Relaxed structures: ZrPt3Se5Te3

In ZrPt3Se5Te3, one Se atom in 15 (site 5 of 5) was replaced by S, Br or I. All runs used one cell of 36 atoms, in which the atoms and the lattice relaxed.

S substituting for Se (site 5 of 5) in ZrPt3Se5Te3 (P3m1), 1 in 15, relaxed in r2SCAN+rVV10:
{"group": "P31m", "cell": {"a": 6.674, "c": 22.281}, "sites": [["Pt", "3c", 0, "1/3", 0.2605], ["Pt", "3c", 0, 0.3333, 0.4992], ["Pt", "3c", 0, 0.3336, 0.7344], ["S", "1a", 0, 0, 0.9454], ["Se", "1a", 0, 0, 0.2045], ["Se", "2b", "1/3", "2/3", 0.2045], ["Se", "2b", "1/3", "2/3", 0.9375], ["Se", "3c", 0, 0.6637, 0.0764], ["Se", "3c", 0, 0.6666, 0.3155], ["Se", "3c", 0, 0.6667, 0.5567], ["Te", "1a", 0, 0, 0.4356], ["Te", "1a", 0, 0, 0.6702], ["Te", "2b", "1/3", "2/3", 0.4355], ["Te", "2b", "1/3", "2/3", 0.6699], ["Te", "3c", 0, 0.6678, 0.8004], ["Zr", "3c", 0, 0.3288, 0.0067]]}

S substituting for Se (site 5 of 5) in ZrPt3Se5Te3 (P3m1), 1 in 15, relaxed in rVV10:
{"group": "P31m", "cell": {"a": 6.802, "c": 22.268}, "sites": [["Pt", "3c", 0, 0.6663, 0.2622], ["Pt", "3c", 0, 0.6666, 0.5018], ["Pt", "3c", 0, 0.6667, 0.7418], ["S", "1a", 0, 0, 0.0547], ["Se", "1a", 0, 0, 0.7991], ["Se", "2b", "1/3", "2/3", 0.0632], ["Se", "2b", "1/3", "2/3", 0.7991], ["Se", "3c", 0, 0.3334, 0.4428], ["Se", "3c", 0, 0.3334, 0.6853], ["Se", "3c", 0, 0.3368, 0.923], ["Te", "1a", 0, 0, 0.328], ["Te", "1a", 0, 0, 0.5669], ["Te", "2b", "1/3", "2/3", 0.3285], ["Te", "2b", "1/3", "2/3", 0.567], ["Te", "3c", 0, 0.3319, 0.1949], ["Zr", "3c", 0, 0.6723, 0.9934]]}

Br substituting for Se (site 5 of 5) in ZrPt3Se5Te3 (P3m1), 1 in 15, relaxed in r2SCAN+rVV10:
{"group": "P31m", "cell": {"a": 6.68, "c": 22.474}, "sites": [["Br", "1a", 0, 0, 0.939], ["Pt", "3c", 0, 0.3334, 0.4985], ["Pt", "3c", 0, 0.3334, 0.2623], ["Pt", "3c", 0, 0.3334, 0.7311], ["Se", "1a", 0, 0, 0.207], ["Se", "2b", "1/3", "2/3", 0.2068], ["Se", "2b", "1/3", "2/3", 0.9396], ["Se", "3c", 0, 0.6667, 0.5554], ["Se", "3c", 0, 0.6667, 0.3168], ["Se", "3c", 0, 0.6771, 0.0789], ["Te", "1a", 0, 0, 0.4354], ["Te", "1a", 0, 0, 0.6674], ["Te", "2b", "1/3", "2/3", 0.4354], ["Te", "2b", "1/3", "2/3", 0.6672], ["Te", "3c", 0, 0.6664, 0.7966], ["Zr", "3c", 0, 0.3572, 0.0116]]}

Br substituting for Se (site 5 of 5) in ZrPt3Se5Te3 (P3m1), 1 in 15, relaxed in rVV10:
{"group": "P31m", "cell": {"a": 6.813, "c": 22.455}, "sites": [["Br", "1a", 0, 0, 0.0614], ["Pt", "3c", 0, 0.6665, 0.2655], ["Pt", "3c", 0, 0.6666, 0.7398], ["Pt", "3c", 0, 0.6666, 0.5024], ["Se", "1a", 0, 0, 0.7964], ["Se", "2b", "1/3", "2/3", 0.0617], ["Se", "2b", "1/3", "2/3", 0.7966], ["Se", "3c", 0, 0.3212, 0.9211], ["Se", "3c", 0, 0.3333, 0.6839], ["Se", "3c", 0, 0.3334, 0.444], ["Te", "1a", 0, 0, 0.3308], ["Te", "1a", 0, 0, 0.5669], ["Te", "2b", "1/3", "2/3", 0.331], ["Te", "2b", "1/3", "2/3", 0.5669], ["Te", "3c", 0, 0.3338, 0.1988], ["Zr", "3c", 0, 0.6392, 0.9887]]}

I substituting for Se (site 5 of 5) in ZrPt3Se5Te3 (P3m1), 1 in 15, relaxed in r2SCAN+rVV10:
{"group": "P31m", "cell": {"a": 6.694, "c": 22.628}, "sites": [["I", "1a", 0, 0, 0.9329], ["Pt", "3c", 0, 0.333, 0.7278], ["Pt", "3c", 0, 0.3334, 0.4973], ["Pt", "3c", 0, 0.3334, 0.2639], ["Se", "1a", 0, 0, 0.2091], ["Se", "2b", "1/3", "2/3", 0.2089], ["Se", "2b", "1/3", "2/3", 0.9442], ["Se", "3c", 0, 0.6666, 0.5537], ["Se", "3c", 0, 0.6667, 0.3178], ["Se", "3c", 0, 0.6796, 0.0822], ["Te", "1a", 0, 0, 0.4348], ["Te", "1a", 0, 0, 0.6645], ["Te", "2b", "1/3", "2/3", 0.4349], ["Te", "2b", "1/3", "2/3", 0.6646], ["Te", "3c", 0, 0.6646, 0.7926], ["Zr", "3c", 0, 0.3593, 0.0158]]}

I substituting for Se (site 5 of 5) in ZrPt3Se5Te3 (P3m1), 1 in 15, relaxed in rVV10:
{"group": "P31m", "cell": {"a": 6.828, "c": 22.585}, "sites": [["I", "1a", 0, 0, 0.9323], ["Pt", "3c", 0, 0.3329, 0.7316], ["Pt", "3c", 0, 0.3334, 0.4967], ["Pt", "3c", 0, 0.3334, 0.2616], ["Se", "1a", 0, 0, 0.2056], ["Se", "2b", "1/3", "2/3", 0.2053], ["Se", "2b", "1/3", "2/3", 0.9424], ["Se", "3c", 0, 0.6666, 0.5546], ["Se", "3c", 0, 0.6667, 0.317], ["Se", "3c", 0, 0.682, 0.0818], ["Te", "1a", 0, 0, 0.4327], ["Te", "1a", 0, 0, 0.6665], ["Te", "2b", "1/3", "2/3", 0.4329], ["Te", "2b", "1/3", "2/3", 0.6668], ["Te", "3c", 0, 0.6637, 0.7977], ["Zr", "3c", 0, 0.3638, 0.0151]]}
